PbMnOSe (Cm)

This crystal was derived from PbMnSSe (R3m; itself made from PbS by substitution) by replacing S by O.

Method
VASP relaxed the cell in PBE, with PBE PAW potentials (O, Mn_pv, Se, Pb_d), a 520 eV cutoff, Gaussian smearing of 0.02 eV. That geometry also served for the hybrid HSE06 (VASP) and PBE+U (GPAW; U = 3.9 eV on Mn 3d).

Computing times, on virtual CPUs of a shared server
Method | k-points | One run
PBE (VASP) | 7×4×4 | not given
PBE+U (GPAW) | 7×4×4 | 5.1 min on 6 CPUs
HSE06 (VASP) | 4×3×2 | not given
One run is the wall time to compute the 8-atom cell from scratch, at fixed geometry with those k-points, plus any analysis of its bands, orbitals and charges, which differs between methods.

An atom moved by 1.1 Å as the cell relaxed, so its bonds may not be those that it was built with. The cell's proportions changed by 44% as it relaxed. The relaxed crystal lies within 0.1 Å of the higher symmetry P3m1. In a test of crystals so near a higher symmetry, about one in twenty had stopped over 1 meV per atom short of its minimum. Spin-orbit coupling is left out of the properties listed below, though the crystal holds Pb. The formation energy's elemental references include antiferromagnetic fcc Mn. Bulk PbMnOSe was computed with one antiparallel order, which can lower its symmetry. At its relaxed geometry under PBE, the parallel order ends about 165 meV per magnetic atom higher, and no other order was tried.

Structure
data_PbMnOSe
_symmetry_space_group_name_H-M 'Cm'
_symmetry_Int_Tables_number 8
_cell_length_a 6.859
_cell_length_b 3.988
_cell_length_c 6.339
_cell_angle_alpha 90
_cell_angle_beta 90.16
_cell_angle_gamma 90
loop_
_atom_site_label
_atom_site_fract_x
_atom_site_fract_y
_atom_site_fract_z
O1 0.3752 0 0.2163
Mn1 0.3767 0 0.5231
Se1 0.7064 0 0.6919
Pb1 0.0417 0 0.0687

Properties
Property | Method and value
Band gap (eV) | PBE gives 0.99, HSE06 gives 2.22, PBE+U gives 1.53
Formation energy (eV/atom) | PBE gives −0.842
Volume per atom (Å³) | PBE gives 21.67
Harmonic-mean electron mass (m_e) | PBE gives 0.526

In PBE the gap is indirect; the valence edge is mainly Mn d and Se p; the conduction edge is mainly Mn d and Pb p.